Relaxed structures: SbBN2

In SbBN2, one N atom in 16 (next to 3 B) was replaced by C or S. All runs used one cell of 32 atoms, in which the atoms and the lattice relaxed.

C substituting for N (next to 3 B) in SbBN2 (P-3m1), 1 in 16, spin-polarized, relaxed in rev-vdW-DF2 (VASP):
{"group": "P3m1", "cell": {"a": 5.752, "c": 15.6}, "sites": [["B", "1c", "2/3", "1/3", 0.1071], ["B", "1c", "2/3", "1/3", 0.8979], ["B", "3d", 0.1667, 0.3335, 0.8981], ["B", "3d", 0.1711, 0.3423, 0.1076], ["C", "1a", 0, 0, 0.1084], ["N", "1a", 0, 0, 0.5864], ["N", "1b", "1/3", "2/3", 0.4109], ["N", "1b", "1/3", "2/3", 0.8979], ["N", "3d", 0.0055, 0.5028, 0.107], ["N", "3d", 0.3334, 0.1667, 0.8979], ["N", "3d", 0.3408, 0.1704, 0.4068], ["N", "3d", 0.5003, 0.0006, 0.5868], ["Sb", "1c", "2/3", "1/3", 0.3256], ["Sb", "1c", "2/3", "1/3", 0.663], ["Sb", "3d", 0.1666, 0.3333, 0.6624], ["Sb", "3d", 0.1675, 0.335, 0.3343]]}

S substituting for N (next to 3 B) in SbBN2 (P-3m1), 1 in 16, spin-polarized, relaxed in rev-vdW-DF2 (VASP):
{"group": "P3m1", "cell": {"a": 5.855, "c": 15.257}, "sites": [["B", "1c", "2/3", "1/3", 0.0577], ["B", "1c", "2/3", "1/3", 0.9257], ["B", "3d", 0.1623, 0.3246, 0.9038], ["B", "3d", 0.1929, 0.3858, 0.0859], ["N", "1a", 0, 0, 0.5948], ["N", "1b", "1/3", "2/3", 0.4151], ["N", "1b", "1/3", "2/3", 0.9024], ["N", "3d", 0.0257, 0.5128, 0.085], ["N", "3d", 0.3213, 0.1607, 0.9061], ["N", "3d", 0.338, 0.169, 0.4129], ["N", "3d", 0.5004, 0.0007, 0.5952], ["S", "1a", 0, 0, 0.1027], ["Sb", "1c", "2/3", "1/3", 0.3337], ["Sb", "1c", "2/3", "1/3", 0.6717], ["Sb", "3d", 0.1666, 0.3333, 0.6708], ["Sb", "3d", 0.167, 0.3341, 0.3389]]}
